Relaxed structures: Sb2POCl

In Sb2POCl, every Cl atom was replaced by F, Br or I. Each began in the structure of Sb2POCl, and the atoms and the lattice relaxed within its symmetry.

Sb2POCl (P4/nmm), relaxed in PBEsol (VASP):
{"group": "P4/nmm", "origin": 2, "cell": {"a": 3.874, "c": 13.578}, "sites": [["Cl", "2c", 0.25, 0.25, 0.6828], ["O", "2b", 0.25, 0.75, 0.5], ["P", "2c", 0.25, 0.25, 0.1048], ["Sb", "2c", 0.25, 0.25, 0.4144], ["Sb", "2c", 0.25, 0.25, 0.9144]]}

Sb2POBr (P4/nmm), held on the lattice of Sb2POCl, relaxed in PBEsol (VASP):
{"group": "P4/nmm", "origin": 2, "cell": {"a": 3.874, "c": 13.581}, "sites": [["Br", "2c", 0.25, 0.25, 0.6905], ["O", "2b", 0.25, 0.75, 0.5], ["P", "2c", 0.25, 0.25, 0.1066], ["Sb", "2c", 0.25, 0.25, 0.415], ["Sb", "2c", 0.25, 0.25, 0.9167]]}
